Crystal record: Hf3Zr2O10 (I4/mmm)

The starting structure is that of HfO2 (Fm-3m), with 2/5 of the Hf replaced by Zr in one ordered arrangement.

How was it computed?
The geometry is from r2SCAN (VASP, 520 eV cutoff) under symmetry constraints. Values from PBEsol (VASP) and the machine-learned potential MACE-MPA-0 follow a separate relaxation.

Computing times, on virtual CPUs of a shared Intel Xeon server
Method | k-points | One run
r2SCAN (VASP) | 7×7×7 | 3.9 min on 2 CPUs
PBEsol (VASP) | 7×7×7 | 4 min on 1 CPU
SCAN (VASP) | 7×7×7 | 5.9 min on 2 CPUs
MACE-MPA-0 | n/a | under 1 s on 1 CPU
One run is the wall time to compute the 15-atom cell from scratch, at fixed geometry with those k-points, plus any analysis of its bands, orbitals and charges, which differs between methods.

Where are the atoms?
data_Hf3Zr2O10
_symmetry_space_group_name_H-M 'I4/mmm'
_symmetry_Int_Tables_number 139
_cell_length_a 3.575
_cell_length_b 3.575
_cell_length_c 25.287
_cell_angle_alpha 90
_cell_angle_beta 90
_cell_angle_gamma 90
loop_
_atom_site_label
_atom_site_fract_x
_atom_site_fract_y
_atom_site_fract_z
O1 0 0.5 0.0496
O2 0 0.5 0.1508
O3 0 0.5 0.25
Zr1 0 0 0.3998
Hf1 0 0 0
Hf2 0 0 0.2003

Hf has 8 O at 2.18 to 2.19 Å; Zr has 8 O at 2.20 Å.

What is known of its stability?
At 0 K, MACE-MPA-0 finds it unstable, with imaginary vibration in a supercell of 60 atoms (down to 198i cm⁻¹).

What does the calculation predict?
Property | Method and value
Band gap (eV) | r2SCAN gives 3.98, PBEsol gives 3.43
Formation energy (eV/atom) | r2SCAN gives −3.805, PBEsol gives −3.580, MACE-MPA-0 gives −3.575
Volume per atom (Å³) | r2SCAN gives 10.78, PBEsol gives 10.66, MACE-MPA-0 gives 11.11
Bulk modulus (GPa) | MACE-MPA-0 gives 240
Harmonic-mean electron mass (m_e) | r2SCAN gives 1.049, PBEsol gives 0.916

In r2SCAN the gap is indirect; the valence edge is mainly O p; the conduction edge is mainly Zr d.